Hexagonal LiBeAs from first principles

LiBeAs was built from LiBaAs (P-6m2) by replacing Ba by Be.

The geometry is from r2SCAN (VASP, 520 eV cutoff) under symmetry constraints. Single-point runs followed with all-electron LDA (VWN)+SOC (FLEUR). Values from PBEsol (Quantum ESPRESSO) and the machine-learned potential PET-MAD-S 1.6 follow a separate relaxation.

Computing times, on virtual CPUs of a shared Intel Xeon server
Method | k-points | One run
r2SCAN (VASP) | 11×11×9 | not given
r2SCAN (GPAW) | 11×11×9 | 52 s on 2 CPUs
PBEsol (Quantum ESPRESSO) | 11×11×9 | not given
LDA (VWN)+SOC (FLEUR) | 11×11×9 | not given
r2SCAN+D3(BJ) (GPAW) | 11×11×9 | 40 s on 2 CPUs
M11-L (VASP) | 11×11×9 | not given
HSE06 (VASP) | 6×6×5 | not given
PET-MAD-S 1.6 | n/a | under 1 s on 1 CPU
One run is the wall time to compute the 3-atom cell from scratch, at fixed geometry with those k-points, plus any analysis of its bands, orbitals and charges, which differs between methods.

The cell's proportions changed by 33% as it relaxed. A machine-learned potential finds that this structure, once disturbed, distorts and gains at least 553 meV per atom. The Fermi velocity is from interpolated bands, which at times puts it 10 to 20% too low. The density of states is a broadened average over interpolated bands, and can be 20% or more from the value at the Fermi level itself.

Formation energy (eV/atom): r2SCAN gives 0.212, PBEsol gives 0.208, PET-MAD-S 1.6 gives 0.266
Volume per atom (Å³): r2SCAN gives 14.25, PBEsol gives 13.87, PET-MAD-S 1.6 gives 14.43
Density of states at E_F (states/eV per atom): r2SCAN gives 0.17, PBEsol gives 0.26, LDA (VWN)+SOC gives 0.20
Highest phonon at Γ (cm⁻¹): PBEsol gives 539, PET-MAD-S 1.6 gives 536
Mean Fermi velocity (10⁵ m/s): r2SCAN gives 13.0, PBEsol gives 9.1, LDA (VWN)+SOC gives 11.4

It has no band gap in r2SCAN.

A sample of this composition has been made, with a cell that fits P4/nmm (Tiburtius and Schuster, 1977).

At 0 K, PBEsol finds it unstable against strain. In r2SCAN it is unstable against its elements.

Hexagonal, P-6m2 (No. 187), with a = 3.971 Å, c = 3.131 Å
Li 1a (0, 0, 0)
As 1e (2/3, 1/3, 0)
Be 1d (1/3, 2/3, 1/2)